Relaxed structures: Pt5S2Se6Te2

One point defect at a time was put into Pt5S2Se6Te2: Te vacancy (site 1 of 2); Pt vacancy (next to 2 S, 3 Se and 1 Te); Pt vacancy (next to 4 Se and 2 Te). The perfect cell has 30 atoms. Its lattice was held, and the atoms relaxed.

Pt5S2Se6Te2 (Cm), relaxed in r2SCAN+D3(BJ):
{"group": "Cm", "cell": {"a": 32.494, "b": 3.753, "c": 5.243, "beta": 90.7}, "sites": [["Pt", "2a", 0.0025, 0, 0.0067], ["Pt", "2a", 0.1016, 0.5, 0.9879], ["Pt", "2a", 0.1984, 0, 0.9965], ["Pt", "2a", 0.2985, 0.5, 0.9993], ["Pt", "2a", 0.3987, 0, 0.9937], ["S", "2a", 0.1337, 0, 0.2062], ["S", "2a", 0.2644, 0, 0.7891], ["Se", "2a", 0.037, 0.5, 0.2477], ["Se", "2a", 0.0679, 0, 0.7464], ["Se", "2a", 0.1664, 0.5, 0.7313], ["Se", "2a", 0.3329, 0, 0.2339], ["Se", "2a", 0.3649, 0.5, 0.7355], ["Se", "2a", 0.4674, 0, 0.7674], ["Te", "2a", 0.2317, 0.5, 0.2844], ["Te", "2a", 0.4336, 0.5, 0.2738]]}

Pt5S2Se6Te2 (Cm), relaxed in rVV10:
{"group": "Cm", "cell": {"a": 33.257, "b": 3.844, "c": 5.227, "beta": 90.9}, "sites": [["Pt", "2a", 0.0027, 0, 0.0072], ["Pt", "2a", 0.1017, 0.5, 0.9902], ["Pt", "2a", 0.1984, 0, 0.9973], ["Pt", "2a", 0.2984, 0.5, 0.9985], ["Pt", "2a", 0.3987, 0, 0.9909], ["S", "2a", 0.1341, 0, 0.2125], ["S", "2a", 0.2641, 0, 0.7845], ["Se", "2a", 0.037, 0.5, 0.2556], ["Se", "2a", 0.0679, 0, 0.7427], ["Se", "2a", 0.1663, 0.5, 0.7269], ["Se", "2a", 0.3331, 0, 0.2377], ["Se", "2a", 0.3645, 0.5, 0.728], ["Se", "2a", 0.4675, 0, 0.761], ["Te", "2a", 0.2319, 0.5, 0.2906], ["Te", "2a", 0.4337, 0.5, 0.2766]]}

A neutral Te vacancy (site 1 of 2) in Pt5S2Se6Te2 (Cm), 30-atom cell, relaxed in r2SCAN+D3(BJ):
29
Lattice="0.033 -3.7528 5.2432 -0.033 -3.7528 -5.2432 16.247 1.8764 0.0969" pbc="T T T"
Pt 16.119 -1.874 -5.077
S 11.796 -1.924 -4.06
Te 2.146 -3.75 -3.785
Se 4.402 -3.752 -1.364
Se 10.786 -3.75 -1.33
Se 10.802 0 -1.336
Se 1.049 -5.622 -1.167
Se 1.046 -1.883 -1.164
Se 14.005 -1.885 -1.198
S 7.686 -5.651 -1.11
S 7.687 -1.855 -1.11
Pt 9.778 -5.666 -0.019
Pt 3.325 -5.642 -0.015
Pt 6.578 -3.753 -0.014
Pt 12.871 -3.752 0.049
Pt 3.321 -1.863 -0.013
Pt 9.777 -1.84 -0.019
Pt 6.644 -0.001 -0.04
Pt 12.919 -0.001 0.038
Pt 16.157 -1.878 0.18
Se 5.523 -5.671 1.207
Se 5.52 -1.835 1.205
S 11.826 -1.828 1.187
Se 14.993 -3.752 1.406
Se 15.041 -0.001 1.42
Te 2.243 -3.755 1.477
Te 8.735 -3.754 1.492
Se 4.386 -3.753 3.853
Se 14.033 -1.87 4.038

A neutral Te vacancy (site 1 of 2) in Pt5S2Se6Te2 (Cm), 30-atom cell, relaxed in rVV10:
29
Lattice="0.0429 -3.844 5.2267 -0.0429 -3.844 -5.2267 16.628 1.922 0.1249" pbc="T T T"
Pt 16.483 -1.921 -5.035
S 12.056 -1.976 -3.997
Te 2.183 -3.84 -3.752
Se 4.519 -3.843 -1.384
Se 11.059 -3.843 -1.357
Se 11.048 0 -1.33
Se 1.067 -5.756 -1.194
Se 1.069 -1.931 -1.193
Se 14.327 -1.924 -1.2
S 7.877 -5.801 -1.095
S 7.877 -1.888 -1.094
Pt 3.404 -5.779 -0.019
Pt 10.009 -5.803 0.005
Pt 6.736 -3.845 0.003
Pt 3.401 -1.908 -0.017
Pt 10.009 -1.885 0.006
Pt 6.809 -0.001 -0.007
Pt 13.169 -3.843 0.071
Pt 13.218 -0.002 0.066
Pt 16.53 -1.922 0.204
Se 5.648 -5.81 1.24
Se 5.645 -1.879 1.239
S 12.094 -1.866 1.233
Te 2.299 -3.846 1.493
Te 8.944 -3.845 1.531
Se 15.338 -3.842 1.46
Se 15.393 -0.003 1.475
Se 4.493 -3.844 3.812
Se 14.372 -1.922 4.022

A neutral Pt vacancy (next to 2 S, 3 Se and 1 Te) in Pt5S2Se6Te2 (Cm), 30-atom cell, relaxed in r2SCAN+D3(BJ):
29
Lattice="0.033 -3.7528 5.2432 -0.033 -3.7528 -5.2432 16.247 1.8764 0.0969" pbc="T T T"
S 11.864 -1.887 -4.022
Te 2.182 -3.753 -3.87
Te 8.467 -3.753 -3.618
Se 4.425 -3.753 -1.408
Se 1.073 -5.631 -1.258
Se 10.781 -3.755 -1.291
Se 1.072 -1.875 -1.259
Se 10.778 0.001 -1.251
Se 13.992 -1.878 -1.245
S 7.769 -5.466 -1.144
S 7.77 -2.04 -1.143
Pt 3.328 -5.62 -0.072
Pt 3.327 -1.886 -0.072
Pt 6.571 -3.752 0.015
Pt 12.932 -3.753 0.043
Pt 12.931 0 0.049
Pt 9.77 -5.626 0.122
Pt 16.18 -5.629 0.1
Pt 9.771 -1.88 0.121
Pt 16.173 -1.877 0.098
S 11.897 -1.866 1.218
Se 5.379 -5.525 1.298
Se 5.378 -1.98 1.298
Te 2.192 -3.753 1.426
Se 15.078 -3.75 1.372
Se 15.079 -0.002 1.365
Te 8.684 -3.752 1.607
Se 4.487 -3.753 3.781
Se 14.038 -1.875 4.014

A neutral Pt vacancy (next to 2 S, 3 Se and 1 Te) in Pt5S2Se6Te2 (Cm), 30-atom cell, relaxed in rVV10:
29
Lattice="0.0429 -3.844 5.2267 -0.0429 -3.844 -5.2267 16.628 1.922 0.1249" pbc="T T T"
Pt 16.512 -1.922 -5.082
S 12.115 -1.935 -3.975
Te 2.223 -3.844 -3.817
Te 8.63 -3.844 -3.629
Se 4.526 -3.844 -1.415
Se 1.099 -5.769 -1.263
Se 11.057 -3.847 -1.323
Se 1.099 -1.92 -1.265
Se 11.041 0.001 -1.276
S 7.95 -5.593 -1.156
S 7.951 -2.096 -1.156
Se 14.325 -1.922 -1.239
Pt 3.409 -5.753 -0.049
Pt 6.729 -3.844 0.028
Pt 3.408 -1.935 -0.049
Pt 10.002 -5.757 0.109
Pt 13.231 -3.845 0.067
Pt 10.003 -1.932 0.107
Pt 16.546 -1.922 0.142
Pt 13.23 0.001 0.072
S 12.159 -1.909 1.248
Se 5.512 -5.655 1.339
Se 5.512 -2.031 1.337
Se 15.42 -3.842 1.439
Se 15.422 -0.001 1.433
Te 2.225 -3.843 1.467
Te 8.903 -3.843 1.635
Se 4.635 -3.844 3.77
Se 14.382 -1.922 4.005

A neutral Pt vacancy (next to 4 Se and 2 Te) in Pt5S2Se6Te2 (Cm), 30-atom cell, relaxed in r2SCAN+D3(BJ):
29
Lattice="0.033 -3.7528 5.2432 -0.033 -3.7528 -5.2432 16.247 1.8764 0.0969" pbc="T T T"
S 11.878 -1.878 -4.093
Te 2.08 -3.77 -3.77
Te 8.65 -3.753 -3.663
Se 4.459 -3.671 -1.413
Se 10.798 -3.756 -1.313
Se 14.04 -1.882 -1.269
Se 10.798 0 -1.317
Se 1.203 -5.635 -1.242
Se 1.068 -1.881 -1.247
S 7.604 -5.63 -0.995
S 7.65 -1.878 -1.035
Pt 12.947 -3.757 -0.002
Pt 3.3 -1.877 -0.042
Pt 12.944 -0.002 -0.001
Pt 9.772 -5.631 0.079
Pt 16.178 -5.631 0.089
Pt 6.505 -3.759 0.072
Pt 9.782 -1.878 0.081
Pt 16.18 -1.882 0.091
Pt 6.504 0.005 0.071
S 11.919 -1.881 1.16
Se 5.307 -5.629 1.313
Se 15.081 -3.757 1.329
Se 5.4 -1.876 1.278
Se 15.059 -0.002 1.36
Te 2.112 -3.728 1.48
Te 8.681 -3.756 1.58
Se 4.495 -3.843 3.826
Se 14.075 -1.877 3.972

A neutral Pt vacancy (next to 4 Se and 2 Te) in Pt5S2Se6Te2 (Cm), 30-atom cell, relaxed in rVV10:
29
Lattice="0.0429 -3.844 5.2267 -0.0429 -3.844 -5.2267 16.628 1.922 0.1249" pbc="T T T"
S 12.134 -1.922 -4.025
Te 2.131 -3.858 -3.751
Te 8.841 -3.844 -3.612
Se 4.574 -3.755 -1.443
Se 1.222 -5.768 -1.28
Se 11.06 -3.849 -1.315
Se 1.083 -1.925 -1.266
Se 14.363 -1.927 -1.253
Se 11.06 0 -1.32
S 7.848 -1.923 -1.056
S 7.788 -5.768 -1.007
Pt 13.247 -3.848 0.038
Pt 3.378 -1.924 -0.045
Pt 13.242 0 0.039
Pt 10.001 -5.768 0.094
Pt 16.553 -5.768 0.128
Pt 6.661 -3.851 0.072
Pt 10.015 -1.924 0.095
Pt 16.552 -1.925 0.127
Pt 6.662 0.003 0.073
S 12.185 -1.927 1.213
Se 5.532 -1.924 1.304
Se 5.426 -5.768 1.352
Se 15.435 -3.846 1.395
Se 15.403 -0.001 1.433
Te 2.174 -3.835 1.473
Te 8.879 -3.848 1.613
Se 4.615 -3.933 3.787
Se 14.41 -1.921 3.971
